Cu2Pb2PBi3 (C2)

Cu2Pb2PBi3 was derived from Cu2Sn2PAs3 (C2) by replacing As by Bi, then replacing Sn by Pb.

How was it computed?
r2SCAN: meta-GGA DFT (VASP), gave the structure
HSE06: hybrid DFT (VASP), at the r2SCAN geometry
PBEsol: plane-wave DFT (VASP), relaxed for itself
PET-MAD-S 1.6: machine-learned potential, relaxed for itself

Computing times, on virtual CPUs of a shared Intel Xeon server
Method | k-points | One run
r2SCAN (VASP) | 7×7×7 | not given
r2SCAN (GPAW) | 7×7×7 | 10 min on 8 CPUs
PBEsol (VASP) | 7×7×7 | not given
HSE06 (VASP) | 6×6×6 | not given
PET-MAD-S 1.6 | n/a | under 1 s on 1 CPU
One run is the wall time to compute the 8-atom cell from scratch, at fixed geometry with those k-points, plus any analysis of its bands, orbitals and charges, which differs between methods. HSE06 (VASP) takes its exact exchange from every second k-point along each axis.

The formation energy's elemental references include orthorhombic P. HSE06 tends to make a metal's bands too wide and its moments too large, so a GGA is often nearer to measurement. The density of states is a broadened average over interpolated bands, and can be 20% or more from the value at the Fermi level itself.

Where are the atoms?
{"space_group": "C2 (No. 5)", "abc_angstrom": [12.99, 6.582, 5.921], "angles": [90, 108.39, 90], "sites": [["P", "2b", 0, 0.2068, 0.5], ["Cu", "4c", 0.1058, 0.0412, 0.8081], ["Bi", "2a", 0, 0.7689, 0], ["Bi", "4c", 0.2668, 0.2106, 0.1541], ["Pb", "4c", 0.13, 0.4697, 0.3847]]}

What does the calculation predict?
Property | Method and value
Formation energy (eV/atom) | r2SCAN gives 0.157, PBEsol gives 0.215, PET-MAD-S 1.6 gives 0.182
Volume per atom (Å³) | r2SCAN gives 30.02, PBEsol gives 29.26, PET-MAD-S 1.6 gives 29.79
Bulk modulus (GPa) | PET-MAD-S 1.6 gives 46
Density of states at E_F (states/eV per atom) | r2SCAN gives 0.26, HSE06 gives 0.16, PBEsol gives 0.30

It has no band gap in r2SCAN, and the states at the Fermi level are mainly Bi p and Cu d. It has none in HSE06 either.

What is known of its stability?
At 0 K, PET-MAD-S 1.6 finds no imaginary vibration in a supercell of 64 atoms. In r2SCAN it is unstable against its elements.